Computed properties of Mg2Pb2Se3Te (Cm)

The starting structure is that of PbSe (Fm-3m), with 1/2 of the Pb replaced by Mg and 1/4 of the Se replaced by Te in one ordered arrangement.

How was it computed?
Structure relaxed by r2SCAN in our DFT code. Also run on that structure: the hybrid HSE06 (our DFT code). Relaxed separately: PBEsol (our DFT code) and r2SCAN+SOC (our DFT code).

Computing times, on virtual CPUs of a shared AMD EPYC server
Method | k-points | One run
r2SCAN (our DFT code) | 7×7×4 | 2 min on 1 CPU
PBEsol (our DFT code) | 7×7×4 | 88 s on 1 CPU
MS0 (VASP) | 7×7×4 | not given
r2SCAN+SOC (our DFT code) | 7×7×4 | 2.1 min on 2 CPUs
B1WC (VASP) | 4×4×2 | not given
HSE06 (our DFT code) | 4×4×2 | 1.7 min on 1 CPU
One run is the wall time to compute the 8-atom cell from scratch, at fixed geometry with those k-points, plus any analysis of its bands, orbitals and charges, which differs between methods.

Where are the atoms?
The crystal is monoclinic (Cm). Its primitive cell in extended XYZ format, in Å:
8
Lattice="6.9351 -2.0845 -0.0147 6.9351 2.0845 -0.0147 -1.2761 0 7.4812" pbc="T T T"
Mg 2.49 0 5.661
Mg 6.231 0 4.158
Se 4.974 0 0.572
Se 7.768 0 6.322
Se 11.386 0 4.581
Te 1.046 0 3.001
Pb -1.239 0 7.443
Pb 10.148 0 1.825

What is known of its stability?
At 0 K, r2SCAN finds a vibration that is very soft or unstable, though PBEsol finds no imaginary vibration at the zone centre.

What does the calculation predict?
Property | Method and value
Band gap (eV) | r2SCAN gives 1.40, HSE06 gives 1.55, PBEsol gives 0.85, r2SCAN+SOC gives 0.88
Formation energy (eV/atom) | r2SCAN gives −0.920, PBEsol gives −0.764, r2SCAN+SOC gives −0.864
Volume per atom (Å³) | r2SCAN gives 27.03, PBEsol gives 25.88, r2SCAN+SOC gives 26.99
Mean static permittivity | PBEsol gives 49.1
Bulk modulus (GPa) | PBEsol gives 34
Harmonic-mean electron mass (m_e) | r2SCAN gives 0.303

In r2SCAN the gap is indirect; the valence edge is mainly Se p, Te p and Pb s. Local-orbital vdW-DF2 in the program SIESTA has no result, as its relaxation didn't settle in 14 steps.